Relaxed structures: Mg2FeRh4Ge

One point defect at a time was put into Mg2FeRh4Ge: Rh-on-Mg antisite (site 1 of 2); Fe vacancy. The perfect cell has 32 atoms. Its lattice was held, and the atoms relaxed.

Mg2FeRh4Ge (P4/mmm), spin-polarized, relaxed in r2SCAN:
{"group": "P4/mmm", "cell": {"a": 4.276, "c": 6.06}, "sites": [["Fe", "1b", 0, 0, 0.5], ["Ge", "1c", 0.5, 0.5, 0], ["Mg", "1a", 0, 0, 0], ["Mg", "1d", 0.5, 0.5, 0.5], ["Rh", "4i", 0, 0.5, 0.2468]]}

Mg2FeRh4Ge (P4/mmm), spin-polarized, relaxed in PBEsol:
{"group": "P4/mmm", "cell": {"a": 4.258, "c": 6.03}, "sites": [["Fe", "1b", 0, 0, 0.5], ["Ge", "1c", 0.5, 0.5, 0], ["Mg", "1a", 0, 0, 0], ["Mg", "1d", 0.5, 0.5, 0.5], ["Rh", "4i", 0, 0.5, 0.2474]]}

Mg2FeRh4Ge (P4/mmm), spin-polarized, relaxed in r2SCAN+rVV10:
{"group": "P4/mmm", "cell": {"a": 4.262, "c": 6.041}, "sites": [["Fe", "1b", 0, 0, 0.5], ["Ge", "1c", 0.5, 0.5, 0], ["Mg", "1a", 0, 0, 0], ["Mg", "1d", 0.5, 0.5, 0.5], ["Rh", "4i", 0, 0.5, 0.247]]}

A neutral Rh-on-Mg antisite (site 1 of 2) in Mg2FeRh4Ge (P4/mmm), 32-atom cell, spin-polarized, relaxed in r2SCAN:
{"group": "I4/mmm", "cell": {"a": 8.551, "c": 12.121}, "sites": [["Fe", "4d", 0, 0.5, 0.25], ["Fe", "4e", 0, 0, 0.2464], ["Ge", "8h", 0.2496, 0.2496, 0], ["Mg", "2b", 0, 0, 0.5], ["Mg", "4c", 0, 0.5, 0], ["Mg", "8f", 0.25, 0.25, 0.25], ["Rh", "2a", 0, 0, 0], ["Rh", "16n", 0, 0.249, 0.3759], ["Rh", "16n", 0, 0.2514, 0.1225]]}

A neutral Rh-on-Mg antisite (site 1 of 2) in Mg2FeRh4Ge (P4/mmm), 32-atom cell, spin-polarized, relaxed in PBEsol:
{"group": "I4/mmm", "cell": {"a": 8.515, "c": 12.061}, "sites": [["Fe", "4d", 0, 0.5, 0.25], ["Fe", "4e", 0, 0, 0.2449], ["Ge", "8h", 0.2497, 0.2497, 0], ["Mg", "2b", 0, 0, 0.5], ["Mg", "4c", 0, 0.5, 0], ["Mg", "8f", 0.25, 0.25, 0.25], ["Rh", "2a", 0, 0, 0], ["Rh", "16n", 0, 0.2489, 0.3756], ["Rh", "16n", 0, 0.2517, 0.1226]]}

A neutral Rh-on-Mg antisite (site 1 of 2) in Mg2FeRh4Ge (P4/mmm), 32-atom cell, spin-polarized, relaxed in r2SCAN+rVV10:
{"group": "I4/mmm", "cell": {"a": 8.524, "c": 12.081}, "sites": [["Fe", "4d", 0, 0.5, 0.25], ["Fe", "4e", 0, 0, 0.2465], ["Ge", "8h", 0.2496, 0.2496, 0], ["Mg", "2b", 0, 0, 0.5], ["Mg", "4c", 0, 0.5, 0], ["Mg", "8f", 0.25, 0.25, 0.25], ["Rh", "2a", 0, 0, 0], ["Rh", "16n", 0, 0.249, 0.3758], ["Rh", "16n", 0, 0.2515, 0.1226]]}

A neutral Fe vacancy in Mg2FeRh4Ge (P4/mmm), 32-atom cell, spin-polarized, relaxed in r2SCAN:
{"group": "I4/mmm", "cell": {"a": 8.551, "c": 12.121}, "sites": [["Fe", "2b", 0, 0, 0.5], ["Fe", "4c", 0, 0.5, 0], ["Ge", "8f", 0.25, 0.25, 0.25], ["Mg", "4d", 0, 0.5, 0.25], ["Mg", "4e", 0, 0, 0.2465], ["Mg", "8h", 0.2452, 0.2452, 0], ["Rh", "16n", 0, 0.2483, 0.3749], ["Rh", "16n", 0, 0.2538, 0.1292]]}

A neutral Fe vacancy in Mg2FeRh4Ge (P4/mmm), 32-atom cell, spin-polarized, relaxed in PBEsol:
{"group": "I4/mmm", "cell": {"a": 8.515, "c": 12.061}, "sites": [["Fe", "2b", 0, 0, 0.5], ["Fe", "4c", 0, 0.5, 0], ["Ge", "8f", 0.25, 0.25, 0.25], ["Mg", "4d", 0, 0.5, 0.25], ["Mg", "4e", 0, 0, 0.2461], ["Mg", "8h", 0.2452, 0.2452, 0], ["Rh", "16n", 0, 0.2481, 0.3752], ["Rh", "16n", 0, 0.2543, 0.1288]]}

A neutral Fe vacancy in Mg2FeRh4Ge (P4/mmm), 32-atom cell, spin-polarized, relaxed in r2SCAN+rVV10:
{"group": "I4/mmm", "cell": {"a": 8.524, "c": 12.081}, "sites": [["Fe", "2b", 0, 0, 0.5], ["Fe", "4c", 0, 0.5, 0], ["Ge", "8f", 0.25, 0.25, 0.25], ["Mg", "4d", 0, 0.5, 0.25], ["Mg", "4e", 0, 0, 0.2465], ["Mg", "8h", 0.2453, 0.2453, 0], ["Rh", "16n", 0, 0.2483, 0.3749], ["Rh", "16n", 0, 0.2534, 0.1288]]}
